PdIr (P-6m2)

This crystal was derived from Ru (P63/mmc) by replacing Ru by Ir, then making a 1 + 1 superlattice of Ir and Pd (0001) planes.

Method
PBE: plane-wave DFT (Quantum ESPRESSO), gave the structure
PET-OMAD-S: machine-learned potential, relaxed for itself

Computing times, on virtual CPUs of a shared server
Method | k-points | One run
PBE (Quantum ESPRESSO) | 14×14×8 | 50 s on 1 CPU
MS2 (VASP) | 14×14×8 | not given
PET-OMAD-S | n/a | under 1 s on 1 CPU
One run is the wall time to compute the 2-atom cell from scratch, at fixed geometry with those k-points, plus any analysis of its bands, orbitals and charges, which differs between methods.

The density of states is a broadened average over interpolated bands, and can be 20% or more from the value at the Fermi level itself.

Structure
data_PdIr
_symmetry_space_group_name_H-M 'P-6m2'
_symmetry_Int_Tables_number 187
_cell_length_a 2.745
_cell_length_b 2.745
_cell_length_c 4.558
_cell_angle_alpha 90
_cell_angle_beta 90
_cell_angle_gamma 120
loop_
_atom_site_label
_atom_site_fract_x
_atom_site_fract_y
_atom_site_fract_z
Pd1 0.6667 0.3333 0
Ir1 0.3333 0.6667 0.5

Properties
Formation energy (eV/atom): PBE gives 0.182, PET-OMAD-S gives 0.154
Volume per atom (Å³): PBE gives 14.87, PET-OMAD-S gives 14.28
Bulk modulus (GPa): PET-OMAD-S gives 284
Density of states within 0.4 eV of E_F (states/eV per atom): PBE gives 1.67
Shear modulus (GPa): PET-OMAD-S gives 95

It has no band gap in PBE, and the states at the Fermi level are mainly Ir d and Pd d.

Stability
At 0 K, PBE in the program VASP finds no imaginary vibration at the zone centre. In PBE it is unstable against its elements.